Bi2SnGeO7 (Imma)

Bi2SnGeO7 was built from Bi2Sn2O7 (Fd-3m) by replacing 50% of the Sn by Ge in an ordered pattern.

VASP relaxed the cell in PBE, with PBE PAW potentials (O, Ge_d, Sn_d, Bi_d), a 520 eV cutoff, Gaussian smearing of 0.02 eV. That geometry also served for the hybrid HSEsol (VASP). A copy was also relaxed with the machine-learned potential SevenNet-l3i5+D3(BJ).

Computing times, on virtual CPUs of a shared server
Method | k-points | One run
PBE (VASP) | 3×3×3 | 5.3 min on 2 CPUs
rSCAN (VASP) | 3×3×3 | 7.6 min on 2 CPUs
HSEsol (VASP) | 2×2×2 | 8.8 min on 8 CPUs
SevenNet-l3i5+D3(BJ) | n/a | 1.8 s on 1 CPU
One run is the wall time to compute the 22-atom cell from scratch, at fixed geometry with those k-points, plus any analysis of its bands, orbitals and charges, which differs between methods.

A machine-learned potential finds that this structure, once disturbed, distorts and gains at least 23 meV per atom. Spin-orbit coupling is left out of the properties listed below, though the crystal holds Bi.

Band gap (eV): PBE gives 2.60, HSEsol gives 3.61
Formation energy (eV/atom): PBE gives −1.452, SevenNet-l3i5+D3(BJ) gives −1.561
Volume per atom (Å³): PBE gives 13.23, SevenNet-l3i5+D3(BJ) gives 12.99
Bulk modulus (GPa): SevenNet-l3i5+D3(BJ) gives 180
Harmonic-mean electron mass (m_e): PBE gives 0.628
Harmonic-mean hole mass (m_e): PBE gives 1.84

In PBE the gap is indirect; the valence edge is mainly O p and Bi s; the conduction edge is mainly Bi p and O s. rSCAN in the program VASP disagrees on the harmonic-mean electron mass, giving 0.415 m_e.

At 0 K, SevenNet-l3i5+D3(BJ) finds it unstable, with imaginary vibration at the zone centre (down to 70i cm⁻¹).

Orthorhombic, Imma (No. 74), with a = 7.437 Å, b = 7.441 Å, c = 10.522 Å
O 4e (0, 1/4, 0.1242), 4e (0, 1/4, 0.4116), 4e (0, 3/4, 0.1849), 16j (0.210, 0.057, 0.6273)
Sn 4b (0, 0, 1/2)
Ge 4d (1/4, 1/4, 3/4)
Bi 4a (0, 0, 0), 4c (1/4, 1/4, 1/4)